Relaxed structures: Nb3V2C2N3

In Nb3V2C2N3, one Nb atom in 12 (site 1 of 3) was replaced by Zr, Mo or Ta. All runs used one cell of 40 atoms, in which the atoms and the lattice relaxed.

Nb3V2C2N3 (P3m1), relaxed in r2SCAN:
{"group": "P3m1", "cell": {"a": 2.917, "c": 13.87}, "sites": [["C", "1c", "2/3", "1/3", 0.1953], ["C", "1c", "2/3", "1/3", 0.6145], ["N", "1c", "2/3", "1/3", 0.4042], ["N", "1c", "2/3", "1/3", 0.8023], ["N", "1c", "2/3", "1/3", 0.9854], ["Nb", "1a", 0, 0, 0.0925], ["Nb", "1a", 0, 0, 0.2987], ["Nb", "1a", 0, 0, 0.5088], ["V", "1a", 0, 0, 0.7051], ["V", "1a", 0, 0, 0.8932]]}

Nb3V2C2N3 (P3m1), relaxed in PBEsol:
{"group": "P3m1", "cell": {"a": 2.895, "c": 13.803}, "sites": [["C", "1b", "1/3", "2/3", 0.3858], ["C", "1b", "1/3", "2/3", 0.8047], ["N", "1b", "1/3", "2/3", 0.0147], ["N", "1b", "1/3", "2/3", 0.1978], ["N", "1b", "1/3", "2/3", 0.5958], ["Nb", "1c", "2/3", "1/3", 0.4914], ["Nb", "1c", "2/3", "1/3", 0.7009], ["Nb", "1c", "2/3", "1/3", 0.9079], ["V", "1c", "2/3", "1/3", 0.1066], ["V", "1c", "2/3", "1/3", 0.2944]]}

Nb3V2C2N3 (P3m1), relaxed in r2SCAN+SOC:
{"group": "P3m1", "cell": {"a": 2.917, "c": 13.87}, "sites": [["C", "1b", "1/3", "2/3", 0.3855], ["C", "1b", "1/3", "2/3", 0.8047], ["N", "1b", "1/3", "2/3", 0.0147], ["N", "1b", "1/3", "2/3", 0.1976], ["N", "1b", "1/3", "2/3", 0.5958], ["Nb", "1c", "2/3", "1/3", 0.4912], ["Nb", "1c", "2/3", "1/3", 0.7013], ["Nb", "1c", "2/3", "1/3", 0.9075], ["V", "1c", "2/3", "1/3", 0.1067], ["V", "1c", "2/3", "1/3", 0.2949]]}

Nb3V2C2N3 (P3m1), relaxed in HSE06:
{"group": "P3m1", "cell": {"a": 2.898, "c": 13.769}, "sites": [["C", "1b", "1/3", "2/3", 0.1953], ["C", "1b", "1/3", "2/3", 0.6149], ["N", "1b", "1/3", "2/3", 0.4043], ["N", "1b", "1/3", "2/3", 0.8024], ["N", "1b", "1/3", "2/3", 0.9853], ["Nb", "1c", "2/3", "1/3", 0.0924], ["Nb", "1c", "2/3", "1/3", 0.2986], ["Nb", "1c", "2/3", "1/3", 0.5088], ["V", "1c", "2/3", "1/3", 0.7048], ["V", "1c", "2/3", "1/3", 0.8931]]}

Nb3V2C2N3 (P3m1), relaxed in HISS:
{"group": "P3m1", "cell": {"a": 2.891, "c": 13.702}, "sites": [["C", "1b", "1/3", "2/3", 0.3844], ["C", "1b", "1/3", "2/3", 0.8049], ["N", "1b", "1/3", "2/3", 0.0149], ["N", "1b", "1/3", "2/3", 0.1973], ["N", "1b", "1/3", "2/3", 0.5956], ["Nb", "1c", "2/3", "1/3", 0.4909], ["Nb", "1c", "2/3", "1/3", 0.7017], ["Nb", "1c", "2/3", "1/3", 0.9078], ["V", "1c", "2/3", "1/3", 0.1072], ["V", "1c", "2/3", "1/3", 0.2952]]}

Zr substituting for Nb (site 1 of 3) in Nb3V2C2N3 (P3m1), 1 in 12, relaxed in r2SCAN:
{"group": "P3m1", "cell": {"a": 5.852, "c": 13.89}, "sites": [["C", "1b", "1/3", "2/3", 0.1947], ["C", "1b", "1/3", "2/3", 0.6145], ["C", "3d", 0.3331, 0.1666, 0.6143], ["C", "3d", 0.338, 0.169, 0.1981], ["N", "1b", "1/3", "2/3", 0.4053], ["N", "1b", "1/3", "2/3", 0.8024], ["N", "1b", "1/3", "2/3", 0.9868], ["N", "3d", 0.3338, 0.1669, 0.4047], ["N", "3d", 0.334, 0.167, 0.8015], ["N", "3d", 0.3389, 0.1694, 0.983], ["Nb", "1a", 0, 0, 0.2994], ["Nb", "1a", 0, 0, 0.5088], ["Nb", "3d", 0.0001, 0.5001, 0.509], ["Nb", "3d", 0.5004, 0.0009, 0.2992], ["Nb", "3d", 0.5005, 0.001, 0.0932], ["V", "1a", 0, 0, 0.7045], ["V", "1a", 0, 0, 0.8914], ["V", "3d", 0.0003, 0.5002, 0.7049], ["V", "3d", 0.5012, 0.0025, 0.893], ["Zr", "1a", 0, 0, 0.0902]]}

Zr substituting for Nb (site 1 of 3) in Nb3V2C2N3 (P3m1), 1 in 12, relaxed in PBEsol:
{"group": "P3m1", "cell": {"a": 5.808, "c": 13.823}, "sites": [["C", "1b", "1/3", "2/3", 0.1947], ["C", "1b", "1/3", "2/3", 0.6141], ["C", "3d", 0.3331, 0.1666, 0.614], ["C", "3d", 0.3384, 0.1692, 0.198], ["N", "1b", "1/3", "2/3", 0.4053], ["N", "1b", "1/3", "2/3", 0.802], ["N", "1b", "1/3", "2/3", 0.9865], ["N", "3d", 0.3338, 0.1669, 0.8014], ["N", "3d", 0.3338, 0.1669, 0.4046], ["N", "3d", 0.339, 0.1695, 0.983], ["Nb", "1a", 0, 0, 0.2998], ["Nb", "1a", 0, 0, 0.5086], ["Nb", "3d", 0.0001, 0.5, 0.5088], ["Nb", "3d", 0.5003, 0.0006, 0.2996], ["Nb", "3d", 0.5005, 0.001, 0.0927], ["V", "1a", 0, 0, 0.7051], ["V", "1a", 0, 0, 0.8919], ["V", "3d", 0.0004, 0.5002, 0.7054], ["V", "3d", 0.5011, 0.0021, 0.8931], ["Zr", "1a", 0, 0, 0.0904]]}

Zr substituting for Nb (site 1 of 3) in Nb3V2C2N3 (P3m1), 1 in 12, relaxed in r2SCAN+SOC:
{"group": "P3m1", "cell": {"a": 5.852, "c": 13.89}, "sites": [["C", "1b", "1/3", "2/3", 0.1947], ["C", "1b", "1/3", "2/3", 0.6145], ["C", "3d", 0.3331, 0.1666, 0.6143], ["C", "3d", 0.3381, 0.1691, 0.1981], ["N", "1b", "1/3", "2/3", 0.4053], ["N", "1b", "1/3", "2/3", 0.8024], ["N", "1b", "1/3", "2/3", 0.9868], ["N", "3d", 0.3339, 0.1669, 0.4047], ["N", "3d", 0.334, 0.167, 0.8015], ["N", "3d", 0.3389, 0.1695, 0.983], ["Nb", "1a", 0, 0, 0.2994], ["Nb", "1a", 0, 0, 0.5087], ["Nb", "3d", 0.0001, 0.5001, 0.509], ["Nb", "3d", 0.5004, 0.0009, 0.2992], ["Nb", "3d", 0.5005, 0.001, 0.0932], ["V", "1a", 0, 0, 0.7044], ["V", "1a", 0, 0, 0.8914], ["V", "3d", 0.0004, 0.5002, 0.7049], ["V", "3d", 0.5013, 0.0025, 0.893], ["Zr", "1a", 0, 0, 0.0903]]}

Zr substituting for Nb (site 1 of 3) in Nb3V2C2N3 (P3m1), 1 in 12, relaxed in HSE06:
{"group": "P3m1", "cell": {"a": 5.814, "c": 13.787}, "sites": [["C", "1b", "1/3", "2/3", 0.1944], ["C", "1b", "1/3", "2/3", 0.6149], ["C", "3d", 0.3331, 0.1666, 0.6147], ["C", "3d", 0.3382, 0.1691, 0.1979], ["N", "1b", "1/3", "2/3", 0.4053], ["N", "1b", "1/3", "2/3", 0.8024], ["N", "1b", "1/3", "2/3", 0.987], ["N", "3d", 0.3338, 0.1669, 0.4048], ["N", "3d", 0.3343, 0.1672, 0.8017], ["N", "3d", 0.3392, 0.1696, 0.983], ["Nb", "1a", 0, 0, 0.2992], ["Nb", "1a", 0, 0, 0.5088], ["Nb", "3d", 0.0002, 0.5001, 0.5091], ["Nb", "3d", 0.5006, 0.0012, 0.2991], ["Nb", "3d", 0.5007, 0.0015, 0.0931], ["V", "1a", 0, 0, 0.7042], ["V", "1a", 0, 0, 0.8914], ["V", "3d", 0.0001, 0.5, 0.7046], ["V", "3d", 0.5014, 0.0028, 0.8929], ["Zr", "1a", 0, 0, 0.0901]]}

Mo substituting for Nb (site 1 of 3) in Nb3V2C2N3 (P3m1), 1 in 12, relaxed in r2SCAN:
{"group": "P3m1", "cell": {"a": 5.82, "c": 13.864}, "sites": [["C", "1b", "1/3", "2/3", 0.1954], ["C", "1b", "1/3", "2/3", 0.6145], ["C", "3d", 0.3306, 0.1653, 0.1934], ["C", "3d", 0.3336, 0.1668, 0.6147], ["Mo", "1a", 0, 0, 0.0928], ["N", "1b", "1/3", "2/3", 0.4036], ["N", "1b", "1/3", "2/3", 0.8024], ["N", "1b", "1/3", "2/3", 0.9848], ["N", "3d", 0.331, 0.1655, 0.9868], ["N", "3d", 0.3326, 0.1663, 0.8029], ["N", "3d", 0.3326, 0.1663, 0.4038], ["Nb", "1a", 0, 0, 0.2983], ["Nb", "1a", 0, 0, 0.5088], ["Nb", "3d", 0.0012, 0.5006, 0.2987], ["Nb", "3d", 0.5001, 0.0002, 0.5088], ["Nb", "3d", 0.5001, 0.0003, 0.0921], ["V", "1a", 0, 0, 0.7056], ["V", "1a", 0, 0, 0.8942], ["V", "3d", 0.002, 0.501, 0.8934], ["V", "3d", 0.5001, 0.0001, 0.7053]]}

Mo substituting for Nb (site 1 of 3) in Nb3V2C2N3 (P3m1), 1 in 12, relaxed in PBEsol:
{"group": "P3m1", "cell": {"a": 5.777, "c": 13.796}, "sites": [["C", "1b", "1/3", "2/3", 0.1954], ["C", "1b", "1/3", "2/3", 0.6143], ["C", "3d", 0.3303, 0.1651, 0.1934], ["C", "3d", 0.3336, 0.1668, 0.6144], ["Mo", "1a", 0, 0, 0.0924], ["N", "1b", "1/3", "2/3", 0.4035], ["N", "1b", "1/3", "2/3", 0.8022], ["N", "1b", "1/3", "2/3", 0.9849], ["N", "3d", 0.3309, 0.1654, 0.9868], ["N", "3d", 0.3327, 0.1663, 0.4038], ["N", "3d", 0.3327, 0.1663, 0.8027], ["Nb", "1a", 0, 0, 0.2987], ["Nb", "1a", 0, 0, 0.5086], ["Nb", "3d", 0.001, 0.5005, 0.299], ["Nb", "3d", 0.5, 0.0001, 0.0918], ["Nb", "3d", 0.5001, 0.0002, 0.5086], ["V", "1a", 0, 0, 0.706], ["V", "1a", 0, 0, 0.8943], ["V", "3d", 0.0018, 0.5009, 0.8936], ["V", "3d", 0.5001, 0.0002, 0.7058]]}

Mo substituting for Nb (site 1 of 3) in Nb3V2C2N3 (P3m1), 1 in 12, relaxed in r2SCAN+SOC:
{"group": "P3m1", "cell": {"a": 5.82, "c": 13.863}, "sites": [["C", "1b", "1/3", "2/3", 0.1954], ["C", "1b", "1/3", "2/3", 0.6145], ["C", "3d", 0.3307, 0.1653, 0.1934], ["C", "3d", 0.3336, 0.1668, 0.6147], ["Mo", "1a", 0, 0, 0.0928], ["N", "1b", "1/3", "2/3", 0.4036], ["N", "1b", "1/3", "2/3", 0.8024], ["N", "1b", "1/3", "2/3", 0.9848], ["N", "3d", 0.331, 0.1655, 0.9868], ["N", "3d", 0.3326, 0.1663, 0.8029], ["N", "3d", 0.3326, 0.1663, 0.4038], ["Nb", "1a", 0, 0, 0.2983], ["Nb", "1a", 0, 0, 0.5088], ["Nb", "3d", 0.0012, 0.5006, 0.2987], ["Nb", "3d", 0.5001, 0.0002, 0.5087], ["Nb", "3d", 0.5001, 0.0003, 0.0921], ["V", "1a", 0, 0, 0.7056], ["V", "1a", 0, 0, 0.8943], ["V", "3d", 0.002, 0.501, 0.8934], ["V", "3d", 0.5001, 0.0001, 0.7053]]}

Mo substituting for Nb (site 1 of 3) in Nb3V2C2N3 (P3m1), 1 in 12, relaxed in HSE06:
{"group": "P3m1", "cell": {"a": 5.78, "c": 13.766}, "sites": [["C", "1b", "1/3", "2/3", 0.1955], ["C", "1b", "1/3", "2/3", 0.6149], ["C", "3d", 0.3303, 0.1652, 0.1934], ["C", "3d", 0.3337, 0.1668, 0.6151], ["Mo", "1a", 0, 0, 0.0926], ["N", "1b", "1/3", "2/3", 0.4037], ["N", "1b", "1/3", "2/3", 0.8025], ["N", "1b", "1/3", "2/3", 0.9848], ["N", "3d", 0.3308, 0.1654, 0.9867], ["N", "3d", 0.3324, 0.1662, 0.803], ["N", "3d", 0.3326, 0.1663, 0.4039], ["Nb", "1a", 0, 0, 0.2982], ["Nb", "1a", 0, 0, 0.5089], ["Nb", "3d", 0.0016, 0.5008, 0.2986], ["Nb", "3d", 0.5002, 0.0003, 0.5088], ["Nb", "3d", 0.5002, 0.0004, 0.092], ["V", "1a", 0, 0, 0.7053], ["V", "1a", 0, 0, 0.8941], ["V", "3d", 0.0004, 0.5002, 0.705], ["V", "3d", 0.0021, 0.5011, 0.8933]]}

Ta substituting for Nb (site 1 of 3) in Nb3V2C2N3 (P3m1), 1 in 12, relaxed in r2SCAN:
{"group": "P3m1", "cell": {"a": 5.834, "c": 13.871}, "sites": [["C", "1b", "1/3", "2/3", 0.1954], ["C", "1b", "1/3", "2/3", 0.6145], ["C", "3d", 0.332, 0.166, 0.1951], ["C", "3d", 0.3333, 0.1667, 0.6145], ["N", "1b", "1/3", "2/3", 0.4041], ["N", "1b", "1/3", "2/3", 0.8024], ["N", "1b", "1/3", "2/3", 0.9853], ["N", "3d", 0.3309, 0.1655, 0.9857], ["N", "3d", 0.3334, 0.1667, 0.4042], ["N", "3d", 0.3335, 0.1668, 0.8024], ["Nb", "1a", 0, 0, 0.2989], ["Nb", "1a", 0, 0, 0.5088], ["Nb", "3d", 0, 0.5, 0.5087], ["Nb", "3d", 0.0006, 0.5003, 0.0924], ["Nb", "3d", 0.5001, 0.0002, 0.2986], ["Ta", "1a", 0, 0, 0.0926], ["V", "1a", 0, 0, 0.705], ["V", "1a", 0, 0, 0.893], ["V", "3d", 0.0003, 0.5001, 0.8932], ["V", "3d", 0.5, 0.0001, 0.7051]]}

Ta substituting for Nb (site 1 of 3) in Nb3V2C2N3 (P3m1), 1 in 12, relaxed in PBEsol:
{"group": "P3m1", "cell": {"a": 5.79, "c": 13.806}, "sites": [["C", "1b", "1/3", "2/3", 0.1954], ["C", "1b", "1/3", "2/3", 0.6142], ["C", "3d", 0.3324, 0.1662, 0.1952], ["C", "3d", 0.3333, 0.1667, 0.6142], ["N", "1b", "1/3", "2/3", 0.4041], ["N", "1b", "1/3", "2/3", 0.8022], ["N", "1b", "1/3", "2/3", 0.9853], ["N", "3d", 0.3314, 0.1657, 0.9856], ["N", "3d", 0.3335, 0.1667, 0.4042], ["N", "3d", 0.3336, 0.1668, 0.8022], ["Nb", "1a", 0, 0, 0.2993], ["Nb", "1a", 0, 0, 0.5086], ["Nb", "3d", 0, 0.5, 0.5086], ["Nb", "3d", 0.0004, 0.5002, 0.0921], ["Nb", "3d", 0.5001, 0.0002, 0.299], ["Ta", "1a", 0, 0, 0.0923], ["V", "1a", 0, 0, 0.7055], ["V", "1a", 0, 0, 0.8931], ["V", "3d", 0.0002, 0.5001, 0.8933], ["V", "3d", 0.5, 0.0001, 0.7056]]}

Ta substituting for Nb (site 1 of 3) in Nb3V2C2N3 (P3m1), 1 in 12, relaxed in r2SCAN+SOC:
{"group": "P3m1", "cell": {"a": 5.834, "c": 13.869}, "sites": [["C", "1b", "1/3", "2/3", 0.1954], ["C", "1b", "1/3", "2/3", 0.6145], ["C", "3d", 0.332, 0.166, 0.1951], ["C", "3d", 0.3333, 0.1667, 0.6145], ["N", "1b", "1/3", "2/3", 0.4041], ["N", "1b", "1/3", "2/3", 0.8024], ["N", "1b", "1/3", "2/3", 0.9853], ["N", "3d", 0.3308, 0.1654, 0.9858], ["N", "3d", 0.3334, 0.1667, 0.4042], ["N", "3d", 0.3335, 0.1668, 0.8024], ["Nb", "1a", 0, 0, 0.2988], ["Nb", "1a", 0, 0, 0.5088], ["Nb", "3d", 0, 0.5, 0.5087], ["Nb", "3d", 0.0006, 0.5003, 0.0924], ["Nb", "3d", 0.5001, 0.0002, 0.2986], ["Ta", "1a", 0, 0, 0.0926], ["V", "1a", 0, 0, 0.705], ["V", "1a", 0, 0, 0.8931], ["V", "3d", 0.0003, 0.5001, 0.8932], ["V", "3d", 0.5, 0.0001, 0.7051]]}

Ta substituting for Nb (site 1 of 3) in Nb3V2C2N3 (P3m1), 1 in 12, relaxed in HSE06:
{"group": "P3m1", "cell": {"a": 5.796, "c": 13.773}, "sites": [["C", "1b", "1/3", "2/3", 0.1954], ["C", "1b", "1/3", "2/3", 0.6149], ["C", "3d", 0.3324, 0.1662, 0.1953], ["C", "3d", 0.3333, 0.1666, 0.6149], ["N", "1b", "1/3", "2/3", 0.4043], ["N", "1b", "1/3", "2/3", 0.8025], ["N", "1b", "1/3", "2/3", 0.9853], ["N", "3d", 0.3315, 0.1657, 0.9855], ["N", "3d", 0.3335, 0.1667, 0.4044], ["N", "3d", 0.3335, 0.1668, 0.8024], ["Nb", "1a", 0, 0, 0.2988], ["Nb", "1a", 0, 0, 0.5089], ["Nb", "3d", 0, 0.5, 0.5088], ["Nb", "3d", 0.0005, 0.5003, 0.0924], ["Nb", "3d", 0.5001, 0.0003, 0.2985], ["Ta", "1a", 0, 0, 0.0924], ["V", "1a", 0, 0, 0.7047], ["V", "1a", 0, 0, 0.8928], ["V", "3d", 0.0003, 0.5001, 0.8931], ["V", "3d", 0.5, 0.0001, 0.7048]]}

Ta substituting for Nb (site 1 of 3) in Nb3V2C2N3 (P3m1), 1 in 12, relaxed in HISS:
{"group": "P3m1", "cell": {"a": 5.783, "c": 13.704}, "sites": [["C", "1b", "1/3", "2/3", 0.1951], ["C", "1b", "1/3", "2/3", 0.6156], ["C", "3d", 0.3323, 0.1661, 0.1951], ["C", "3d", 0.3333, 0.1667, 0.6156], ["N", "1b", "1/3", "2/3", 0.4044], ["N", "1b", "1/3", "2/3", 0.8027], ["N", "1b", "1/3", "2/3", 0.9851], ["N", "3d", 0.3313, 0.1657, 0.9853], ["N", "3d", 0.3335, 0.1667, 0.8026], ["N", "3d", 0.3335, 0.1667, 0.4045], ["Nb", "1a", 0, 0, 0.2985], ["Nb", "1a", 0, 0, 0.5091], ["Nb", "3d", 0, 0.5, 0.509], ["Nb", "3d", 0.0006, 0.5003, 0.0922], ["Nb", "3d", 0.5001, 0.0003, 0.2982], ["Ta", "1a", 0, 0, 0.0922], ["V", "1a", 0, 0, 0.7046], ["V", "1a", 0, 0, 0.8925], ["V", "3d", 0.0003, 0.5002, 0.8928], ["V", "3d", 0.5, 0.0001, 0.7047]]}
